Relaxed structures: RhIn

In RhIn, every In atom was replaced by Mg or Al. Each began in the structure of RhIn, and the atoms and the lattice relaxed within its symmetry.

RhIn (Pm-3m), relaxed in vdW-DF-C09 (SIESTA):
{"group": "Pm-3m", "cell": {"a": 3.205}, "sites": [["In", "1a", 0, 0, 0], ["Rh", "1b", 0.5, 0.5, 0.5]]}

RhMg (Pm-3m), relaxed in vdW-DF-C09 (SIESTA):
{"group": "Pm-3m", "cell": {"a": 3.096}, "sites": [["Mg", "1a", 0, 0, 0], ["Rh", "1b", 0.5, 0.5, 0.5]]}

RhAl (Pm-3m), relaxed in vdW-DF-C09 (SIESTA):
{"group": "Pm-3m", "cell": {"a": 2.988}, "sites": [["Al", "1a", 0, 0, 0], ["Rh", "1b", 0.5, 0.5, 0.5]]}

RhAl (Pm-3m), held on the lattice of RhIn, relaxed in PBE (VASP):
{"group": "Pm-3m", "cell": {"a": 3.238}, "sites": [["Al", "1a", 0, 0, 0], ["Rh", "1b", 0.5, 0.5, 0.5]]}

RhAl (Pm-3m), held on the lattice of RhIn, relaxed in vdW-DF-C09 (SIESTA):
{"group": "Pm-3m", "cell": {"a": 3.205}, "sites": [["Al", "1a", 0, 0, 0], ["Rh", "1b", 0.5, 0.5, 0.5]]}
